Relaxed structures: CoCu2Al8

Films of CoCu2Al8 with (001) faces were cut to different thicknesses. Each has the bulk's composition, and bare surfaces. Indices refer to the conventional cell of the ordered crystal (C2/m). The in-plane lattice was held at the bulk's, and all atoms relaxed.

CoCu2Al8 (C2/m), relaxed in PBEsol:
{"group": "C2/m", "cell": {"a": 16.275, "b": 4.027, "c": 5.191, "beta": 107.19}, "sites": [["Al", "4i", 0.0285, 0.5, 0.7825], ["Al", "4i", 0.0936, 0, 0.4417], ["Al", "4i", 0.1465, 0, 0.9869], ["Al", "4i", 0.2263, 0.5, 0.3052], ["Co", "2a", 0, 0, 0], ["Cu", "4i", 0.1813, 0.5, 0.7288]]}

The (001) surface of CoCu2Al8 (C2/m), 5.0 Å film, relaxed in r2SCAN:
11
Lattice="4.1113 0 0 -2.0557 8.24 0 0 0 17.3906" pbc="T T F"
Al 2.056 5.168 6.928
Al 0 3.465 7.075
Cu 2.056 2.22 7.756
Al 0 0.93 7.937
Al 0 7.665 7.924
Co 2.056 6.689 8.695
Al 2.056 4.209 9.453
Al 0 5.714 9.467
Cu 0 2.919 9.635
Al 2.056 1.674 10.316
Al 2.056 8.211 10.462

The (001) surface of CoCu2Al8 (C2/m), 5.0 Å film, relaxed in PBEsol:
11
Lattice="4.0267 0 0 -2.0133 8.1341 0 0 0 17.3906" pbc="T T F"
Al 2.013 5.209 6.816
Al 0 3.46 7.146
Cu 2.013 2.153 7.678
Al 0 7.413 7.696
Al 0 0.882 8.076
Co 2.013 6.603 8.695
Al 2.013 4.191 9.315
Cu 0 2.92 9.713
Al 0 5.794 9.695
Al 2.013 1.613 10.245
Al 2.013 7.998 10.575

The (001) surface of CoCu2Al8 (C2/m), 9.9 Å film, relaxed in r2SCAN:
22
Lattice="4.1113 0 0 -2.0557 8.24 0 0 0 22.3478" pbc="T T F"
Al 2.056 5.163 6.713
Al 0 3.547 7.361
Al 0 7.499 7.553
Cu 2.056 2.285 7.771
Al 0 0.932 7.99
Co 2.056 6.786 8.431
Al 2.056 4.447 9.208
Al 0 6.142 9.762
Al 2.056 1.792 10.165
Al 2.056 7.946 10.424
Cu 0 3.692 10.499
Cu 0 8.136 11.849
Al 2.056 3.882 11.924
Al 0 1.797 12.183
Al 0 5.687 12.586
Al 2.056 7.381 13.14
Co 2.056 5.043 13.917
Al 2.056 2.656 14.357
Cu 0 1.303 14.577
Al 0 4.329 14.794
Al 2.056 0.041 14.987
Al 2.056 6.665 15.635

The (001) surface of CoCu2Al8 (C2/m), 9.9 Å film, relaxed in PBEsol:
22
Lattice="4.0267 0 0 -2.0133 8.1341 0 0 0 22.3478" pbc="T T F"
Al 2.013 5.286 6.595
Al 0 3.505 7.182
Al 0 7.43 7.592
Cu 2.013 2.171 7.692
Al 0 0.93 8.154
Co 2.013 6.678 8.522
Al 2.013 4.301 9.021
Al 0 5.926 9.751
Al 2.013 1.698 10.139
Cu 0 3.405 10.274
Al 2.013 7.7 10.593
Al 2.013 3.976 11.755
Cu 2.013 0.137 12.074
Al 0 1.844 12.208
Al 0 5.751 12.597
Al 2.013 7.375 13.327
Co 2.013 4.998 13.826
Al 2.013 2.612 14.194
Cu 0 1.371 14.655
Al 0 4.246 14.756
Al 2.013 0.037 15.166
Al 2.013 6.39 15.753

The (001) surface of CoCu2Al8 (C2/m), 14.9 Å film, relaxed in r2SCAN:
33
Lattice="4.1113 0 0 -2.0557 8.24 0 0 0 27.305" pbc="T T F"
Al 2.056 5.399 6.642
Al 0 3.369 7.203
Cu 2.056 1.972 7.788
Al 0 7.51 7.854
Al 0 0.836 8.408
Co 2.056 6.649 8.685
Al 2.056 4.191 8.907
Al 0 5.777 9.807
Cu 0 3.226 10.132
Al 2.056 1.69 10.307
Al 2.056 7.548 10.844
Al 2.056 4.337 11.5
Al 0 1.795 12.169
Cu 2.056 0.287 12.41
Al 0 5.947 12.594
Al 2.056 7.529 13.588
Al 2.056 2.749 13.717
Co 2.056 5.139 13.653
Al 0 4.33 14.711
Cu 0 1.75 14.895
Al 2.056 0.243 15.136
Al 2.056 5.94 15.805
Al 2.056 2.729 16.462
Al 0 0.347 16.998
Cu 0 7.052 17.173
Al 0 4.501 17.498
Al 2.056 6.086 18.398
Co 2.056 3.628 18.62
Al 2.056 1.202 18.897
Cu 0 0.065 19.517
Al 0 2.768 19.451
Al 0 6.909 20.102
Al 2.056 4.879 20.663

The (001) surface of CoCu2Al8 (C2/m), 14.9 Å film, relaxed in PBEsol:
33
Lattice="4.0267 0 0 -2.0133 8.1341 0 0 0 27.305" pbc="T T F"
Al 2.013 5.396 6.542
Al 0 3.446 7.055
Cu 2.013 2.063 7.605
Al 0 7.438 7.646
Al 0 0.908 8.25
Co 2.013 6.64 8.581
Al 2.013 4.219 8.858
Al 0 5.824 9.747
Al 2.013 1.644 10.125
Cu 0 3.262 10.092
Al 2.013 7.595 10.717
Al 2.013 4.163 11.52
Al 0 1.885 12.147
Cu 2.013 0.304 12.252
Al 0 5.859 12.552
Al 2.013 7.482 13.498
Co 2.013 5.073 13.653
Al 2.013 2.664 13.807
Al 0 4.287 14.753
Cu 0 1.707 15.053
Al 2.013 0.126 15.158
Al 2.013 5.982 15.785
Al 2.013 2.551 16.588
Al 0 0.367 17.18
Cu 0 6.884 17.213
Al 0 4.321 17.558
Al 2.013 5.927 18.447
Co 2.013 3.505 18.724
Al 2.013 1.104 19.055
Al 0 2.708 19.659
Cu 2.013 8.083 19.7
Al 0 6.7 20.25
Al 2.013 4.75 20.763
